Relaxed structures: NaBr

Hydrostatic pressure was applied to NaBr. The atoms and the lattice relaxed at each pressure.

NaBr (Fm-3m), relaxed in PBEsol+D3(BJ) (Quantum ESPRESSO):
{"group": "Fm-3m", "cell": {"a": 5.812}, "sites": [["Br", "4b", 0, 0, 0.5], ["Na", "4a", 0, 0, 0]]}

NaBr (Fm-3m), relaxed in rSCAN (GPAW):
{"group": "Fm-3m", "cell": {"a": 5.945}, "sites": [["Br", "4b", 0, 0, 0.5], ["Na", "4a", 0, 0, 0]]}

NaBr (Fm-3m), at 0.5 GPa, relaxed in PBEsol (VASP):
{"group": "Fm-3m", "cell": {"a": 5.873}, "sites": [["Br", "4b", 0, 0, 0.5], ["Na", "4a", 0, 0, 0]]}

NaBr (Fm-3m), at 0.5 GPa, relaxed in PBEsol+D3(BJ) (Quantum ESPRESSO):
{"group": "Fm-3m", "cell": {"a": 5.776}, "sites": [["Br", "4b", 0, 0, 0.5], ["Na", "4a", 0, 0, 0]]}

NaBr (Fm-3m), at 0.5 GPa, relaxed in LDA (SIESTA):
{"group": "Fm-3m", "cell": {"a": 5.766}, "sites": [["Br", "4b", 0, 0, 0.5], ["Na", "4a", 0, 0, 0]]}

NaBr (Fm-3m), at 1 GPa, relaxed in PBEsol (VASP):
{"group": "Fm-3m", "cell": {"a": 5.835}, "sites": [["Br", "4b", 0, 0, 0.5], ["Na", "4a", 0, 0, 0]]}

NaBr (Fm-3m), at 1 GPa, relaxed in PBEsol+D3(BJ) (Quantum ESPRESSO):
{"group": "Fm-3m", "cell": {"a": 5.742}, "sites": [["Br", "4b", 0, 0, 0.5], ["Na", "4a", 0, 0, 0]]}

NaBr (Fm-3m), at 1 GPa, relaxed in LDA (SIESTA):
{"group": "Fm-3m", "cell": {"a": 5.734}, "sites": [["Br", "4b", 0, 0, 0.5], ["Na", "4a", 0, 0, 0]]}

NaBr (Fm-3m), at 1.5 GPa, relaxed in PBEsol (VASP):
{"group": "Fm-3m", "cell": {"a": 5.8}, "sites": [["Br", "4b", 0, 0, 0.5], ["Na", "4a", 0, 0, 0]]}

NaBr (Fm-3m), at 1.5 GPa, relaxed in PBEsol+D3(BJ) (Quantum ESPRESSO):
{"group": "Fm-3m", "cell": {"a": 5.713}, "sites": [["Br", "4b", 0, 0, 0.5], ["Na", "4a", 0, 0, 0]]}

NaBr (Fm-3m), at 1.5 GPa, relaxed in LDA (SIESTA):
{"group": "Fm-3m", "cell": {"a": 5.705}, "sites": [["Br", "4b", 0, 0, 0.5], ["Na", "4a", 0, 0, 0]]}

NaBr (Fm-3m), at 2 GPa, relaxed in PBEsol (VASP):
{"group": "Fm-3m", "cell": {"a": 5.768}, "sites": [["Br", "4b", 0, 0, 0.5], ["Na", "4a", 0, 0, 0]]}

NaBr (Fm-3m), at 2 GPa, relaxed in PBEsol+D3(BJ) (Quantum ESPRESSO):
{"group": "Fm-3m", "cell": {"a": 5.685}, "sites": [["Br", "4b", 0, 0, 0.5], ["Na", "4a", 0, 0, 0]]}

NaBr (Fm-3m), at 2 GPa, relaxed in rSCAN (GPAW):
{"group": "Fm-3m", "cell": {"a": 5.799}, "sites": [["Br", "4b", 0, 0, 0.5], ["Na", "4a", 0, 0, 0]]}

NaBr (Fm-3m), at 2 GPa, relaxed in LDA (SIESTA):
{"group": "Fm-3m", "cell": {"a": 5.677}, "sites": [["Br", "4b", 0, 0, 0.5], ["Na", "4a", 0, 0, 0]]}
